Relaxed structures from a DFT study of interstitial Ar in Al2O3 (R-3c)

They can include metastable forms and reference structures, such as a clean host or a free molecule. Learned potentials proposed many of the starting structures, and made any amorphous part.

A periodic cell (Al32ArO48, charge +2), relaxed in r2SCAN:
81
Lattice="-4.7595 -8.2436 0 -9.5189 0 0 -4.7595 -2.7479 -8.6638" pbc="T T T"
Al -9.469 -8.252 -8.591
Al -14.217 -8.26 -8.358
Al -11.873 -4.126 -8.387
Al -7.105 -4.18 -8.317
O -13.304 -9.687 -7.563
O -13.538 -6.764 -7.555
O -6.195 -5.556 -7.553
O -10.934 -5.504 -7.614
O -13.502 -4.285 -7.555
O -8.77 -4.296 -7.554
O -11.143 -2.655 -7.551
O -6.389 -2.672 -7.568
O -8.629 -9.572 -7.492
O -15.89 -8.391 -7.532
O -10.979 -8.368 -7.455
O -8.786 -6.913 -7.465
Al -4.746 -2.838 -6.799
Al -11.912 -6.855 -6.744
Al -7.067 -6.912 -6.686
Al -9.493 -2.785 -6.701
Al -16.575 -9.689 -6.222
Al -11.945 -9.692 -6.202
Al -14.259 -5.587 -6.229
Al -9.514 -5.476 -6.245
Al -9.533 -8.282 -6.038
O -10.235 -9.851 -5.468
O -12.688 -8.152 -5.538
O -10.463 -6.855 -5.5
O -5.556 -4.136 -5.473
O -14.973 -9.782 -5.377
O -7.845 -8.203 -5.421
O -15.202 -6.924 -5.369
O -7.894 -5.69 -5.381
O -12.613 -5.639 -5.399
O -10.238 -4.033 -5.395
O -12.825 -2.831 -5.431
O -8.054 -2.821 -5.38
Al -14.242 -8.28 -4.552
Al -11.874 -4.176 -4.558
Al -7.197 -4.234 -4.537
Al -4.887 -3.054 -4.258
Al -11.805 -6.918 -4.099
Al -9.498 -2.795 -4.06
Al -7.151 -6.936 -4.014
O -11.527 -8.638 -3.532
Ar -3.863 -1.327 -3.38
O -10.319 -7.844 -3.252
O -3.824 -4.157 -3.272
O -6.167 -8.303 -3.197
O -13.502 -7.016 -3.25
O -11.144 -5.386 -3.236
O -6.359 -5.421 -3.246
O -8.564 -4.153 -3.206
O -6.369 -2.97 -3.238
O -11.13 -2.895 -3.202
O -8.836 -1.352 -3.169
O -8.505 -6.875 -2.885
Al -4.717 -5.543 -2.477
Al -9.495 -5.48 -2.369
Al -7.169 -1.561 -2.327
Al -2.015 -1.451 -2.189
Al -14.152 -8.235 -1.91
Al -11.848 -4.168 -1.911
Al -7.084 -4.214 -1.89
Al -9.407 -8.057 -1.695
O -5.441 -6.782 -1.075
O -12.77 -5.534 -1.084
O -10.197 -4.24 -1.065
O -5.409 -4.241 -1.087
O -5.596 -1.335 -1.146
O -7.77 -8.463 -1.013
O -12.564 -8.363 -1.011
O -10.209 -6.685 -0.959
O -7.793 -2.693 -1.036
O -3.041 -2.682 -1.048
O -10.289 -1.376 -0.962
O -7.943 -5.467 -0.892
Al -4.745 -2.724 -0.268
Al -11.842 -6.863 -0.191
Al -7.076 -6.932 -0.211
Al -9.448 -2.804 -0.194

A periodic cell (Al76ArO114), relaxed in r2SCAN:
191
Lattice="7.1392 9.6176 4.3319 11.8987 -1.3739 -4.3319 -4.7595 10.9915 -4.3319" pbc="T T T"
O 7.862 8.134 -7.58
O 5.479 9.731 -7.566
O 8.07 10.965 -7.592
Al 7.132 9.616 -6.736
Al 9.515 13.657 -6.508
Al 7.128 6.879 -6.256
Al 4.742 10.993 -6.251
Al 9.533 10.954 -6.246
O 8.788 4.24 -5.42
O 6.216 5.5 -5.418
O 10.912 5.584 -5.447
O 4.032 6.769 -5.42
O 8.761 6.773 -5.412
O 1.647 8.379 -5.441
O 6.4 8.361 -5.41
O 11.166 8.368 -5.423
O 3.831 9.622 -5.411
O 8.589 9.607 -5.414
O 1.642 10.885 -5.422
O 6.407 10.888 -5.422
O 11.18 10.87 -5.394
O 4.011 12.474 -5.41
O 10.996 13.747 -5.358
O 8.785 14.983 -5.371
O 8.84 12.409 -5.294
O 6.144 13.751 -5.33
Al 11.81 4.232 -4.721
Al 7.136 4.122 -4.578
Al 9.517 8.243 -4.579
Al -0.016 8.265 -4.621
Al 4.752 8.25 -4.57
Al 2.378 12.361 -4.573
Al 7.123 12.363 -4.568
Al 11.913 12.357 -4.557
Al 9.528 16.488 -4.566
Al 4.763 5.498 -4.107
Al 9.483 5.514 -4.092
Al -2.392 9.621 -4.103
Al 2.372 9.63 -4.1
Al 7.132 9.615 -4.087
Al 11.897 9.614 -4.092
Al 4.744 13.737 -4.075
Al 11.901 17.872 -4.069
Al 11.827 1.335 -4.029
Al 9.522 13.728 -3.992
O 0.699 7.084 -3.379
O 8.037 -0.004 -3.252
O 7.863 2.866 -3.253
O 5.694 4.125 -3.276
O 10.435 4.134 -3.28
O 12.661 5.311 -3.322
O 3.1 5.392 -3.32
O 7.855 5.392 -3.252
O 10.254 6.977 -3.257
O 8.059 8.24 -3.251
O 12.822 8.234 -3.256
O -1.48 8.267 -3.271
O 0.722 9.543 -3.261
O 10.247 9.498 -3.254
O -1.652 11.088 -3.253
O 0.93 12.373 -3.251
O 5.477 15.232 -3.252
O 15.005 15.231 -3.252
O 8.059 16.492 -3.262
O 10.178 1.246 -3.244
O 5.472 6.977 -3.237
O 3.291 8.249 -3.249
O 5.48 9.5 -3.248
O 3.108 11.104 -3.246
O 7.851 11.091 -3.24
O 12.634 11.099 -3.248
O 5.671 12.356 -3.236
O 10.459 12.356 -3.217
O -1.603 13.573 -3.164
O 3.106 13.63 -3.242
O 7.856 13.626 -3.229
O 12.641 13.628 -3.245
O 10.252 15.23 -3.23
O 12.828 16.493 -3.238
O 10.241 17.757 -3.244
O 12.425 2.601 -2.87
Al 2.321 6.894 -2.478
Al 4.778 2.759 -2.417
Al 9.503 2.754 -2.399
Al 11.908 6.838 -2.427
Al -2.394 6.895 -2.422
Al 7.133 6.876 -2.404
Al 0.001 11.011 -2.411
Al 4.756 10.985 -2.403
Al 9.511 10.974 -2.415
Al 14.283 11.002 -2.407
Al 2.379 15.117 -2.408
Al 7.121 15.126 -2.413
Al 11.911 15.117 -2.408
Al 9.506 19.24 -2.412
Al 2.356 4.105 -2.155
Al -0.003 8.285 -1.971
Al 4.755 0.012 -1.936
Al 7.131 4.128 -1.928
Al 11.871 4.057 -1.916
Al 4.739 8.229 -1.922
Al 9.526 8.237 -1.931
Al 14.283 8.26 -1.923
Al 2.382 12.374 -1.928
Al 7.12 12.361 -1.926
Al 11.906 12.353 -1.924
Al 16.662 12.367 -1.922
Al 0.03 16.528 -1.863
Al 4.751 16.486 -1.938
Al 9.519 16.507 -1.931
O 1.326 5.721 -1.562
O 1.453 2.621 -1.222
O 4.127 4.024 -1.172
O 4.032 1.492 -1.08
O 6.237 2.737 -1.088
O 8.774 4.02 -1.093
O 6.424 5.621 -1.081
O 11.182 5.589 -1.115
O 3.783 6.833 -1.06
O 13.367 6.849 -1.115
O 8.606 6.87 -1.089
O 6.402 8.135 -1.09
O 11.18 8.12 -1.097
O 15.926 8.144 -1.073
O 1.651 8.167 -1.082
O 4.03 9.725 -1.083
O 8.793 9.718 -1.093
O 13.55 9.731 -1.085
O 1.457 11.008 -1.084
O 6.21 10.99 -1.078
O 10.98 10.976 -1.092
O 15.73 10.998 -1.084
O 8.792 12.234 -1.123
O 4.027 12.256 -1.078
O 13.551 12.253 -1.086
O 1.653 13.857 -1.083
O 6.395 13.859 -1.094
O 11.178 13.852 -1.112
O 3.836 15.115 -1.081
O 8.59 15.123 -1.113
O 1.667 16.383 -1.075
O 6.395 16.382 -1.111
O 4.03 17.97 -1.094
O 6.212 19.245 -1.108
O -0.713 4.003 -1.049
O 15.967 5.648 -1.013
Al 2.372 1.345 -0.257
Al 9.526 5.489 -0.252
Al 2.378 9.66 -0.251
Al 9.514 13.732 -0.344
Al 4.814 5.519 -0.202
Al 7.138 9.615 -0.247
Al 11.898 9.611 -0.249
Al 16.632 9.615 -0.236
Al 4.761 13.744 -0.241
Al 2.388 17.873 -0.237
Ar 2.143 4.493 0.026
Al 4.774 2.742 0.234
Al 7.174 6.882 0.239
Al 11.9 6.867 0.222
Al 4.762 10.997 0.244
Al 9.518 10.98 0.221
Al 14.274 10.996 0.242
Al 2.386 15.117 0.241
Al 7.139 15.131 0.228
Al 2.454 6.995 0.304
O 7.857 10.859 1.047
O 10.275 12.473 1.019
O 8.043 13.666 0.959
O 5.487 4.241 1.084
O 8.067 5.492 1.079
O 5.566 6.804 1.095
O 10.25 6.76 1.063
O 3.143 8.43 1.1
O 7.881 8.362 1.073
O 12.623 8.355 1.065
O 5.685 9.628 1.089
O 10.442 9.621 1.073
O 3.107 10.904 1.078
O 12.626 10.883 1.08
O 5.488 12.483 1.092
O 3.309 13.75 1.086
O 5.504 15.012 1.097
O 3.45 5.737 1.292
Al 9.523 8.243 1.912
Al 7.139 12.333 1.914
Al 4.791 8.258 1.951
Al 7.145 9.623 2.404
O 8.79 9.488 3.24
O 6.231 8.262 3.261
O 6.385 11.098 3.259

A periodic cell (Al76ArO114, charge +2), relaxed in r2SCAN:
191
Lattice="7.1392 9.6176 4.3319 11.8987 -1.3739 -4.3319 -4.7595 10.9915 -4.3319" pbc="T T T"
O 7.908 8.126 -7.559
O 5.512 9.741 -7.551
O 8.073 10.987 -7.58
Al 7.167 9.617 -6.728
Al 4.783 10.999 -6.251
Al 7.155 6.873 -6.245
Al 9.511 11 -6.249
O 11.087 8.381 -5.56
O 8.779 4.238 -5.413
O 6.21 5.515 -5.412
O 10.954 5.473 -5.411
O 4.017 6.788 -5.401
O 8.794 6.753 -5.419
O 1.645 8.358 -5.445
O 6.429 8.356 -5.419
O 3.849 9.606 -5.435
O 8.597 9.63 -5.41
O 1.666 10.894 -5.433
O 6.415 10.878 -5.398
O 11.167 10.9 -5.421
O 4.016 12.453 -5.386
O 8.791 12.485 -5.415
O 6.21 13.716 -5.407
O 10.98 13.749 -5.425
O 8.807 15.009 -5.427
Al 7.125 4.136 -4.573
Al 11.8 4.062 -4.572
Al -0.009 8.186 -4.611
Al 9.525 8.249 -4.581
Al 4.805 8.254 -4.597
Al 2.349 12.405 -4.591
Al 7.148 12.356 -4.563
Al 11.891 12.376 -4.564
Al 9.539 16.504 -4.603
Al 2.386 9.622 -4.283
Al 11.911 1.351 -4.091
Al 4.758 5.49 -4.109
Al 9.479 5.484 -4.094
Al -2.357 9.623 -4.089
Al 7.154 9.624 -4.09
Al 11.949 9.612 -4.103
Al 4.765 13.729 -4.086
Al 9.522 13.75 -4.091
Al 11.926 17.873 -3.997
O 12.232 7.874 -3.552
O 12.629 2.83 -3.253
O 5.668 4.134 -3.251
O 12.629 5.296 -3.27
O 3.102 5.37 -3.289
O 7.842 5.383 -3.252
O 0.707 6.967 -3.311
O 5.465 6.991 -3.252
O -1.43 8.231 -3.275
O 13.419 8.662 -3.259
O 5.489 9.491 -3.261
O 10.249 9.51 -3.263
O -1.647 11.127 -3.283
O 12.635 11.139 -3.257
O 0.929 12.385 -3.285
O 10.439 12.378 -3.252
O -1.646 13.635 -3.252
O 7.87 13.629 -3.26
O 12.629 13.649 -3.259
O 5.488 15.214 -3.258
O 10.263 15.246 -3.267
O 15.013 15.223 -3.25
O 8.075 16.501 -3.279
O 10.252 17.756 -3.264
O 8.076 0.003 -3.249
O 10.266 1.261 -3.221
O 7.854 2.88 -3.213
O 10.423 4.102 -3.245
O 10.156 6.918 -3.211
O 3.22 8.319 -3.18
O 8.052 8.251 -3.248
O 0.873 9.53 -3.157
O 3.081 10.977 -3.157
O 7.865 11.106 -3.242
O 5.678 12.359 -3.24
O 3.108 13.602 -3.244
O 12.838 16.494 -3.232
Al 2.338 6.807 -2.511
Al 9.523 19.246 -2.477
Al 9.506 2.741 -2.396
Al 14.285 2.73 -2.4
Al 4.759 2.759 -2.413
Al -2.392 6.854 -2.412
Al 7.159 6.871 -2.414
Al 4.817 10.991 -2.384
Al 9.525 10.988 -2.422
Al -0.048 11.052 -2.423
Al 14.287 11.059 -2.387
Al 2.387 15.127 -2.407
Al 7.143 15.111 -2.432
Al 11.907 15.115 -2.412
Al 11.809 6.717 -2.342
Al 2.377 4.056 -1.976
Al 9.522 16.477 -1.951
Al 4.756 0.02 -1.926
Al 7.138 4.134 -1.929
Al 11.91 4.051 -1.922
Al -0.089 8.212 -1.921
Al 4.815 8.197 -1.94
Al 9.53 8.244 -1.935
Al 2.374 12.437 -1.918
Al 7.147 12.363 -1.919
Al 11.897 12.375 -1.932
Al 16.653 12.363 -1.921
Al 0.021 16.467 -1.923
Al 4.763 16.471 -1.932
Al 14.351 8.466 -1.709
Al 2.342 9.614 -1.739
O 1.556 5.509 -1.181
O 13.417 6.912 -1.165
O 1.623 8.041 -1.178
O 1.422 11.04 -1.182
O 4.036 1.499 -1.084
O 1.459 2.728 -1.096
O 6.209 2.777 -1.083
O -0.743 3.981 -1.087
O 4.015 4.013 -1.096
O 8.788 4.001 -1.075
O 6.41 5.618 -1.086
O 11.193 5.557 -1.063
O 15.991 5.625 -1.102
O 3.8 6.815 -1.124
O 8.602 6.863 -1.074
O 6.418 8.125 -1.073
O 11.178 8.111 -1.065
O 4.037 9.694 -1.13
O 8.796 9.722 -1.081
O 6.21 10.979 -1.067
O 10.977 10.993 -1.088
O 4.011 12.233 -1.069
O 8.793 12.247 -1.096
O 13.543 12.293 -1.083
O 6.405 13.843 -1.096
O 1.641 13.88 -1.088
O 11.167 13.864 -1.102
O 3.838 15.103 -1.092
O 8.597 15.111 -1.114
O 1.669 16.395 -1.083
O 6.412 16.353 -1.119
O 4.068 17.966 -1.079
O 6.266 19.233 -1.063
O 16.008 8.095 -1.027
O 13.534 9.83 -0.972
O 15.756 11.073 -0.972
Al 4.774 5.478 -0.257
Al 9.515 13.733 -0.278
Al 2.397 1.38 -0.239
Al 9.519 5.478 -0.236
Al 7.151 9.616 -0.236
Al 11.874 9.635 -0.22
Al 16.689 9.658 -0.222
Al 4.759 13.73 -0.235
Al 2.444 17.844 -0.204
Al 2.23 6.573 0.046
Al 4.751 2.761 0.227
Al 7.174 6.865 0.23
Al 9.522 10.989 0.225
Al 2.378 15.118 0.239
Al 7.122 15.079 0.209
Al 11.894 6.884 0.258
Al 4.727 10.998 0.299
Al 14.283 11.036 0.278
Ar 3.238 8.342 0.91
O 3.288 5.487 1.047
O 8.064 13.719 1.046
O 5.489 4.246 1.077
O 8.07 5.489 1.081
O 10.257 6.748 1.084
O 5.527 6.76 1.099
O 7.884 8.351 1.096
O 12.636 8.36 1.073
O 5.708 9.59 1.107
O 10.447 9.615 1.088
O 7.879 10.882 1.082
O 12.624 10.896 1.114
O 5.512 12.5 1.073
O 10.252 12.47 1.065
O 3.31 13.766 1.084
O 5.49 15.007 1.079
O 3.349 11.014 1.4
Al 9.538 8.229 1.927
Al 7.134 12.374 1.912
Al 5.097 8.201 2.122
Al 7.237 9.67 2.416
O 8.843 9.505 3.247
O 6.357 8.278 3.339
O 6.425 11.102 3.253

A periodic cell (Al76ArO114, charge +4), relaxed in r2SCAN:
191
Lattice="7.1392 9.6176 4.3319 11.8987 -1.3739 -4.3319 -4.7595 10.9915 -4.3319" pbc="T T T"
O 7.907 8.127 -7.555
O 8.071 10.997 -7.58
O 5.511 9.748 -7.546
Al 7.171 9.62 -6.728
Al 9.499 11.016 -6.258
Al 7.163 6.876 -6.24
Al 4.787 11.002 -6.243
O 8.78 4.23 -5.415
O 6.213 5.523 -5.407
O 10.956 5.469 -5.42
O 4.015 6.797 -5.394
O 8.812 6.758 -5.409
O 1.644 8.36 -5.447
O 6.441 8.362 -5.413
O 11.201 8.368 -5.397
O 3.85 9.608 -5.438
O 8.615 9.629 -5.411
O 1.666 10.898 -5.448
O 6.421 10.881 -5.401
O 11.154 10.929 -5.435
O 4.015 12.459 -5.401
O 8.786 12.496 -5.419
O 6.212 13.727 -5.418
O 10.973 13.764 -5.425
O 8.803 15.017 -5.43
Al 11.798 4.064 -4.591
Al 7.132 4.16 -4.567
Al -0.01 8.198 -4.601
Al 4.815 8.257 -4.599
Al 9.528 8.252 -4.577
Al 2.344 12.423 -4.623
Al 7.145 12.363 -4.571
Al 11.894 12.415 -4.576
Al 9.56 16.452 -4.555
Al 2.382 9.628 -4.299
Al 11.836 9.719 -4.162
Al 11.917 1.366 -4.091
Al 4.755 5.499 -4.102
Al 9.511 5.506 -4.094
Al -2.364 9.623 -4.091
Al 7.165 9.623 -4.092
Al 4.767 13.742 -4.096
Al 9.514 13.74 -4.091
Al 11.941 17.866 -3.979
O 8.061 -0.002 -3.27
O 12.628 2.874 -3.266
O 5.68 4.149 -3.251
O 3.095 5.376 -3.283
O 7.873 5.4 -3.251
O 12.65 5.398 -3.29
O 0.699 6.972 -3.299
O 10.292 6.985 -3.254
O 8.082 8.243 -3.251
O 5.492 9.487 -3.263
O 10.255 9.52 -3.255
O -1.652 11.112 -3.26
O 12.641 11.124 -3.268
O 0.926 12.41 -3.332
O 10.441 12.376 -3.255
O -1.653 13.64 -3.257
O 3.113 13.61 -3.256
O 7.866 13.628 -3.258
O 12.628 13.644 -3.254
O 5.492 15.223 -3.262
O 10.262 15.237 -3.255
O 8.077 16.487 -3.256
O 10.255 17.761 -3.263
O 10.254 1.273 -3.241
O 7.872 2.881 -3.238
O 10.442 4.129 -3.246
O 5.462 6.999 -3.245
O -1.433 8.253 -3.244
O 3.202 8.339 -3.162
O 0.843 9.524 -3.195
O 3.088 10.973 -3.178
O 7.866 11.106 -3.244
O 5.674 12.366 -3.247
O 15.018 15.219 -3.246
O 12.845 16.492 -3.223
O 12.835 8.469 -3.028
O 15 9.474 -2.946
Al 2.332 6.813 -2.513
Al -0.037 11.074 -2.486
Al 9.52 19.24 -2.456
Al 14.282 2.742 -2.403
Al 4.754 2.778 -2.415
Al 9.516 2.757 -2.399
Al -2.391 6.849 -2.412
Al 11.877 6.778 -2.359
Al 7.163 6.877 -2.416
Al 4.817 10.989 -2.433
Al 9.514 10.999 -2.41
Al 2.385 15.141 -2.417
Al 7.137 15.107 -2.422
Al 11.913 15.121 -2.402
Al 14.217 11.142 -2.314
Al 2.366 4.061 -1.976
Al 2.369 12.464 -1.961
Al 4.747 0.028 -1.918
Al 7.144 4.147 -1.932
Al 11.905 4.081 -1.919
Al -0.081 8.209 -1.922
Al 4.819 8.196 -1.928
Al 9.539 8.25 -1.934
Al 7.148 12.37 -1.929
Al 11.86 12.401 -1.926
Al 16.64 12.364 -1.933
Al 0.02 16.471 -1.925
Al 4.761 16.472 -1.931
Al 9.515 16.472 -1.928
Al 2.351 9.619 -1.795
Al 14.289 8.368 -1.368
O 1.379 11.076 -1.323
O 1.547 5.524 -1.187
O 1.609 8.085 -1.151
O 4.027 1.507 -1.087
O 1.447 2.736 -1.093
O 6.209 2.794 -1.106
O -0.765 3.976 -1.095
O 4.011 4.027 -1.1
O 8.793 4.008 -1.085
O 6.417 5.631 -1.09
O 11.201 5.591 -1.081
O 16.003 5.631 -1.081
O 3.79 6.833 -1.11
O 8.624 6.871 -1.089
O 13.411 6.857 -1.086
O 6.426 8.131 -1.074
O 11.223 8.125 -1.112
O 4.035 9.698 -1.113
O 8.808 9.723 -1.082
O 6.218 10.967 -1.086
O 10.969 11.008 -1.088
O 15.713 10.989 -1.079
O 3.985 12.202 -1.051
O 8.786 12.249 -1.092
O 13.517 12.309 -1.062
O 6.389 13.831 -1.091
O 1.636 13.887 -1.099
O 11.159 13.879 -1.095
O 3.832 15.097 -1.094
O 8.584 15.109 -1.1
O 1.67 16.401 -1.083
O 6.402 16.356 -1.103
O 4.068 17.968 -1.076
O 6.263 19.237 -1.067
O 16.008 8.115 -1.015
O 13.497 9.85 -0.97
Al 4.779 5.486 -0.259
Al 9.505 13.74 -0.271
Al 2.393 1.39 -0.241
Al 9.527 5.485 -0.243
Al 7.177 9.602 -0.239
Al 11.837 9.657 -0.203
Al 16.71 9.661 -0.201
Al 4.742 13.723 -0.246
Al 2.445 17.845 -0.2
Al 2.246 6.572 0.032
Al 4.741 2.783 0.213
Al 7.177 6.864 0.226
Al 4.811 10.962 0.193
Al 9.511 11.004 0.232
Al 2.377 15.125 0.23
Al 7.112 15.081 0.213
Al 11.891 6.856 0.278
Al 14.261 11.043 0.314
O 2.072 10.303 0.498
O 3.288 5.491 1.047
Ar 3.188 8.29 1.029
O 5.488 4.257 1.07
O 8.075 5.496 1.076
O 5.525 6.765 1.094
O 10.256 6.76 1.077
O 7.874 8.358 1.097
O 12.643 8.358 1.052
O 5.671 9.598 1.107
O 10.438 9.614 1.081
O 7.863 10.88 1.079
O 12.608 10.902 1.118
O 5.451 12.439 1.08
O 10.244 12.479 1.066
O 3.284 13.739 1.08
O 8.043 13.714 1.05
O 5.474 14.981 1.078
Al 9.534 8.23 1.932
Al 7.117 12.368 1.914
Al 5.114 8.189 2.123
Al 7.241 9.675 2.429
O 6.357 8.289 3.346
O 8.845 9.511 3.251
O 6.423 11.101 3.254

A periodic cell (Al76ArO114, charge -2), relaxed in r2SCAN:
191
Lattice="7.1392 9.6176 4.3319 11.8987 -1.3739 -4.3319 -4.7595 10.9915 -4.3319" pbc="T T T"
O 7.862 8.139 -7.584
O 5.494 9.719 -7.579
O 8.067 10.995 -7.611
Al 7.15 9.627 -6.749
Al 9.533 13.736 -6.605
Al 7.147 6.876 -6.251
Al 4.775 10.984 -6.259
Al 9.533 10.994 -6.274
O 10.946 5.588 -5.47
O 8.817 4.241 -5.423
O 6.234 5.493 -5.425
O 4.043 6.738 -5.408
O 8.779 6.772 -5.411
O 1.662 8.381 -5.449
O 6.409 8.354 -5.416
O 11.162 8.394 -5.432
O 3.854 9.612 -5.41
O 8.603 9.613 -5.434
O 1.674 10.875 -5.423
O 6.429 10.876 -5.432
O 11.184 10.887 -5.414
O 8.832 12.439 -5.354
O 4.083 12.454 -5.408
O 6.222 13.749 -5.384
O 11.008 13.734 -5.355
O 8.796 14.973 -5.318
Al 7.178 4.128 -4.574
Al 4.758 8.228 -4.565
Al 9.523 8.242 -4.583
Al -0.019 8.274 -4.641
Al 2.452 12.32 -4.57
Al 7.152 12.367 -4.578
Al 11.924 12.361 -4.569
Al 9.507 16.497 -4.556
Al 11.877 1.406 -4.083
Al 4.769 5.464 -4.091
Al 9.574 5.485 -4.079
Al -2.391 9.63 -4.099
Al 2.371 9.596 -4.087
Al 7.133 9.607 -4.105
Al 11.91 9.618 -4.104
Al 4.788 13.739 -4.09
Al 11.903 17.854 -4.088
Al 9.529 13.741 -4.042
O 0.729 7.216 -3.392
O 8.067 -0.008 -3.252
O 10.244 1.245 -3.252
O 7.917 2.855 -3.268
O 5.745 4.099 -3.306
O 3.109 5.286 -3.326
O 7.901 5.384 -3.255
O 5.498 6.951 -3.254
O 3.3 8.21 -3.259
O 8.059 8.241 -3.257
O -1.49 8.287 -3.269
O 5.489 9.483 -3.256
O 10.252 9.502 -3.271
O 0.704 9.616 -3.296
O -1.655 11.116 -3.265
O 7.863 11.076 -3.274
O 12.651 11.1 -3.254
O 5.69 12.336 -3.261
O 10.475 12.353 -3.25
O 10.456 4.146 -3.223
O 10.251 7.003 -3.239
O 12.809 8.274 -3.218
O 3.125 11.08 -3.249
O 0.964 12.382 -3.244
O -1.597 13.613 -3.211
O 3.153 13.614 -3.223
O 7.878 13.616 -3.217
O 12.661 13.621 -3.248
O 5.484 15.225 -3.232
O 10.267 15.218 -3.212
O 15.023 15.227 -3.244
O 8.073 16.481 -3.206
O 12.834 16.486 -3.24
O 10.273 17.744 -3.221
O 12.621 2.751 -3.07
O 12.673 5.543 -2.835
Al 9.528 10.969 -2.459
Al 4.818 2.757 -2.415
Al 9.562 2.764 -2.406
Al 2.104 3.946 -2.413
Al 2.295 6.838 -2.37
Al -2.368 6.895 -2.413
Al 7.155 6.855 -2.411
Al 0.005 11.043 -2.418
Al 4.771 10.966 -2.413
Al 14.304 10.989 -2.407
Al 2.412 15.104 -2.388
Al 11.929 15.107 -2.409
Al 9.527 19.235 -2.403
Al 11.857 6.956 -2.299
Al 7.116 15.111 -2.346
O 1.032 5.407 -2.181
Al 11.904 4.154 -1.959
Al 0.002 8.338 -2.001
Al 4.777 0.018 -1.925
Al 7.164 4.097 -1.915
Al 4.723 8.191 -1.929
Al 9.508 8.237 -1.936
Al 14.275 8.246 -1.909
Al 11.936 12.33 -1.944
Al 2.4 12.367 -1.923
Al 7.127 12.354 -1.941
Al 16.675 12.366 -1.916
Al 0.019 16.488 -1.886
Al 4.77 16.492 -1.918
Al 9.53 16.495 -1.918
O 1.353 2.532 -1.277
O 1.63 8.267 -1.17
O 8.842 12.177 -1.211
O 4.049 1.501 -1.088
O 6.38 2.64 -1.111
O -0.726 3.963 -1.079
O 4.532 3.994 -1.131
O 8.804 4.006 -1.07
O 6.497 5.628 -1.075
O 3.815 6.795 -1.119
O 8.619 6.877 -1.077
O 6.401 8.117 -1.1
O 15.928 8.126 -1.082
O 11.149 8.162 -1.061
O 4.034 9.71 -1.088
O 8.785 9.699 -1.108
O 13.565 9.741 -1.077
O 1.466 11.02 -1.071
O 6.22 10.973 -1.095
O 11.002 10.957 -1.109
O 15.745 10.986 -1.087
O 4.039 12.24 -1.085
O 13.579 12.253 -1.095
O 1.677 13.847 -1.069
O 6.373 13.838 -1.144
O 11.21 13.821 -1.133
O 3.848 15.118 -1.066
O 8.6 15.118 -1.065
O 1.668 16.379 -1.06
O 6.401 16.39 -1.097
O 4.026 17.97 -1.077
O 6.209 19.262 -1.102
O 11.143 5.632 -0.987
O 15.944 5.624 -1.036
O 13.378 6.965 -0.943
Al 0.176 5.626 -0.601
Ar 2.455 4.415 -0.46
Al 9.537 13.681 -0.476
Al 2.38 1.359 -0.272
Al 7.126 9.582 -0.261
Al 4.793 13.741 -0.251
Al 4.843 5.527 -0.236
Al 9.52 5.488 -0.22
Al 2.374 9.621 -0.245
Al 11.918 9.619 -0.23
Al 16.649 9.602 -0.241
Al 2.389 17.858 -0.23
Al 4.866 2.763 0.219
Al 7.17 6.859 0.237
Al 9.514 10.933 0.187
Al 4.742 10.963 0.219
Al 14.301 11 0.24
Al 2.404 15.112 0.246
Al 11.9 6.857 0.293
Al 2.162 6.886 0.4
Al 7.263 15.114 0.444
O 7.964 13.333 0.693
O 7.847 10.766 1.023
O 10.296 12.406 1.007
O 5.539 4.24 1.136
O 8.076 5.491 1.097
O 5.52 6.77 1.078
O 10.246 6.774 1.112
O 7.87 8.319 1.081
O 3.084 8.37 1.089
O 12.619 8.373 1.108
O 5.66 9.583 1.065
O 10.44 9.62 1.078
O 3.11 10.877 1.081
O 12.645 10.882 1.071
O 5.441 12.442 1.07
O 3.323 13.745 1.087
O 5.525 14.995 1.095
O 3.353 5.575 1.29
Al 4.733 8.225 1.92
Al 9.521 8.247 1.926
Al 7.046 12.203 1.869
Al 7.129 9.564 2.394
O 6.218 8.222 3.25
O 8.781 9.476 3.243
O 6.351 11.034 3.218
